Relaxed structures: Cr2GaC

Films of Cr2GaC with (11-20) faces were cut to different thicknesses. Each has the bulk's composition, and bare surfaces. Indices refer to the conventional cell of the ordered crystal (R3m). The in-plane lattice was held at the bulk's, and all atoms relaxed.

The (11-20) surface of Cr2GaC (R3m), 4.2 Å film, spin-polarized, relaxed in PBEsol:
12
Lattice="6.4351 0 0 -1.2365 4.7269 0 0 0 15.8209" pbc="T T F"
C 5.177 0.57 6.469
Ga 0.87 4.421 6.54
Cr -0.461 2.23 6.628
Cr 3.183 3.59 6.893
Cr 4.016 1.117 7.91
Ga 1.63 1.875 7.91
C 4.735 2.888 7.91
Cr 5.178 4.724 7.91
Cr 3.183 3.59 8.928
Cr -0.461 2.23 9.193
Ga 0.87 4.421 9.281
C 5.177 0.57 9.352

The (11-20) surface of Cr2GaC (R3m), 5.6 Å film, spin-polarized, relaxed in PBEsol:
16
Lattice="6.4351 0 0 -1.2365 4.7269 0 0 0 17.2313" pbc="T T F"
C 5.225 0.56 6.459
Cr -0.503 2.267 6.641
Cr 3.226 3.579 6.603
Ga 0.889 4.435 6.59
C 4.574 2.891 7.837
Cr 4.006 1.05 7.922
Ga 1.619 1.992 7.896
Cr 5.174 4.71 7.914
Cr 5.792 2.346 9.317
Cr 3.388 3.414 9.31
Ga 1.001 4.356 9.335
C 5.192 0.528 9.394
Cr 3.844 1.215 10.628
Ga 1.508 2.072 10.641
Cr -1.121 4.63 10.59
C 4.606 2.923 10.772

The (11-20) surface of Cr2GaC (R3m), 7.1 Å film, spin-polarized, relaxed in PBEsol:
20
Lattice="6.4351 0 0 -1.2365 4.7269 0 0 0 18.6417" pbc="T T F"
C 5.21 0.555 6.457
Cr -0.52 2.269 6.619
Cr 3.25 3.562 6.595
Ga 0.904 4.433 6.594
Cr 3.997 1.063 7.92
Ga 1.603 2.01 7.879
C 4.589 2.895 7.861
Cr 5.174 4.724 7.916
C 5.187 0.518 9.321
Cr -0.613 2.371 9.321
Cr 3.363 3.378 9.321
Ga 0.957 4.42 9.321
Cr 3.997 1.063 10.721
Cr 5.174 4.724 10.726
Ga 1.603 2.01 10.763
C 4.589 2.895 10.78
Cr -0.52 2.269 12.023
Cr 3.25 3.562 12.047
Ga 0.904 4.433 12.047
C 5.21 0.555 12.185

The (11-20) surface of Cr2GaC (R3m), 8.5 Å film, spin-polarized, relaxed in PBEsol:
24
Lattice="6.4351 0 0 -1.2365 4.7269 0 0 0 20.0521" pbc="T T F"
C 5.209 0.557 6.443
Cr -0.527 2.27 6.616
Cr 3.254 3.569 6.586
Ga 0.908 4.424 6.61
Ga 1.613 2.003 7.842
Cr 3.999 1.061 7.923
C 4.582 2.894 7.861
Cr 5.172 4.725 7.909
C 5.203 0.52 9.329
Cr 5.811 2.372 9.328
Cr 3.364 3.391 9.32
Ga 0.946 4.44 9.335
Cr 6.429 0.009 10.724
Cr 3.982 1.028 10.732
Ga 1.564 2.076 10.717
C 4.584 2.883 10.723
Cr 5.79 2.362 12.143
Cr 3.38 3.424 12.129
C 5.2 0.531 12.192
Ga 0.995 4.366 12.21
Ga 1.526 2.06 13.442
Cr -1.146 4.634 13.436
Cr 3.873 1.205 13.466
C 4.591 2.921 13.61
